Relaxed structures: AuGaSe2

In AuGaSe2, a fraction x of the Se atoms was replaced by S. Every composition used one cell of 8 atoms with 4 of these sites, and the atoms and the lattice relaxed.

AuGaSe2 (I-42m), relaxed in r2SCAN (our DFT code):
{"group": "I-42m", "cell": {"a": 5.647, "c": 13.405}, "sites": [["Au", "4e", 0, 0, 0.1059], ["Ga", "4d", 0, 0.5, 0.25], ["Se", "8i", 0.2048, 0.2048, 0.3591]]}

AuGaSe2 (I-42m), relaxed in rVV10 (VASP):
{"group": "I-42m", "cell": {"a": 5.714, "c": 13.459}, "sites": [["Au", "4e", 0, 0, 0.1059], ["Ga", "4d", 0, 0.5, 0.25], ["Se", "8i", 0.2009, 0.2009, 0.3628]]}

AuGaSe2 (I-42m), relaxed in r2SCAN+D3(BJ) (our DFT code):
{"group": "I-42m", "cell": {"a": 5.609, "c": 13.162}, "sites": [["Au", "4e", 0, 0, 0.1063], ["Ga", "4d", 0, 0.5, 0.25], ["Se", "8i", 0.2025, 0.2025, 0.3613]]}

Au2Ga2Se3S (Cm), relaxed in PBEsol (our DFT code):
{"group": "Cm", "cell": {"a": 7.795, "b": 7.822, "c": 7.605, "beta": 119.9}, "sites": [["Au", "2a", 0.108, 0, 0.2095], ["Au", "2a", 0.3955, 0.5, 0.7838], ["Ga", "4b", 0.0017, 0.2471, 0.5049], ["S", "2a", 0.1445, 0, 0.7065], ["Se", "2a", 0.0656, 0.5, 0.7322], ["Se", "4b", 0.1415, 0.3, 0.2791]]}

Au2Ga2Se3S (Cm), relaxed in rVV10 (VASP):
{"group": "Cm", "cell": {"a": 7.96, "b": 7.998, "c": 7.262, "beta": 114.13}, "sites": [["Au", "2a", 0.1343, 0, 0.208], ["Au", "2a", 0.3616, 0.5, 0.7979], ["Ga", "4b", 0.4988, 0.2521, 0.4951], ["S", "2a", 0.3787, 0.5, 0.2926], ["Se", "2a", 0.4576, 0, 0.2594], ["Se", "4b", 0.3351, 0.1999, 0.7258]]}

Au2Ga2Se3S (Cm), relaxed in r2SCAN+D3(BJ) (our DFT code):
{"group": "Cm", "cell": {"a": 7.824, "b": 7.854, "c": 7.571, "beta": 119.96}, "sites": [["Au", "2a", 0.1102, 0, 0.2104], ["Au", "2a", 0.3941, 0.5, 0.7838], ["Ga", "4b", 0.0017, 0.247, 0.5047], ["S", "2a", 0.1426, 0, 0.7058], ["Se", "2a", 0.0652, 0.5, 0.7318], ["Se", "4b", 0.1423, 0.2989, 0.2793]]}

AuGaSeS (C2), relaxed in PBEsol (our DFT code):
{"group": "C2", "cell": {"a": 14.111, "b": 5.441, "c": 5.46, "beta": 111.37}, "sites": [["Au", "4c", 0.1069, 0.007, 0.1069], ["Ga", "4c", 0.2499, 0.9986, 0.7546], ["S", "4c", 0.1481, 0.295, 0.8574], ["Se", "4c", 0.1344, 0.6994, 0.4393]]}

AuGaSeS (C2), relaxed in rVV10 (VASP):
{"group": "C2", "cell": {"a": 13.877, "b": 5.537, "c": 5.591, "beta": 106.76}, "sites": [["Au", "4c", 0.1046, 0.0073, 0.139], ["Ga", "4c", 0.2495, 0.9988, 0.7539], ["S", "4c", 0.1475, 0.2958, 0.8814], ["Se", "4c", 0.1319, 0.6981, 0.4632]]}

AuGaSeS (C2), relaxed in r2SCAN+D3(BJ) (our DFT code):
{"group": "C2", "cell": {"a": 14.018, "b": 5.461, "c": 5.485, "beta": 111.1}, "sites": [["Au", "4c", 0.107, 0.0073, 0.1114], ["Ga", "4c", 0.2499, 0.9986, 0.7546], ["S", "4c", 0.1484, 0.2941, 0.8612], ["Se", "4c", 0.1346, 0.7, 0.4409]]}

Au2Ga2SeS3 (Cm), relaxed in PBEsol (our DFT code):
{"group": "Cm", "cell": {"a": 7.628, "b": 7.626, "c": 7.515, "beta": 119.46}, "sites": [["Au", "2a", 0.1023, 0, 0.2119], ["Au", "2a", 0.387, 0.5, 0.7816], ["Ga", "4b", 0.0032, 0.2483, 0.5046], ["S", "2a", 0.3554, 0.5, 0.2993], ["S", "4b", 0.3547, 0.2057, 0.714], ["Se", "2a", 0.4394, 0, 0.27]]}

Au2Ga2SeS3 (Cm), relaxed in r2SCAN+D3(BJ) (our DFT code):
{"group": "Cm", "cell": {"a": 7.661, "b": 7.654, "c": 7.42, "beta": 118.72}, "sites": [["Au", "2a", 0.1085, 0, 0.212], ["Au", "2a", 0.3812, 0.5, 0.782], ["Ga", "4b", 0.003, 0.2483, 0.5046], ["S", "2a", 0.3607, 0.5, 0.2999], ["S", "4b", 0.3504, 0.2062, 0.7136], ["Se", "2a", 0.4428, 0, 0.2697]]}

AuGaS2 (I-42m), relaxed in PBEsol (our DFT code):
{"group": "I-42m", "cell": {"a": 5.332, "c": 13.028}, "sites": [["Au", "4e", 0, 0, 0.1083], ["Ga", "4d", 0, 0.5, 0.25], ["S", "8i", 0.2039, 0.2039, 0.356]]}

AuGaS2 (I-42m), relaxed in rVV10 (VASP):
{"group": "I-42m", "cell": {"a": 5.432, "c": 13.261}, "sites": [["Au", "4e", 0, 0, 0.1079], ["Ga", "4d", 0, 0.5, 0.25], ["S", "8i", 0.2036, 0.2036, 0.3566]]}

AuGaS2 (I-42m), relaxed in r2SCAN+D3(BJ) (our DFT code):
{"group": "I-42m", "cell": {"a": 5.353, "c": 12.959}, "sites": [["Au", "4e", 0, 0, 0.1082], ["Ga", "4d", 0, 0.5, 0.25], ["S", "8i", 0.2046, 0.2046, 0.3558]]}
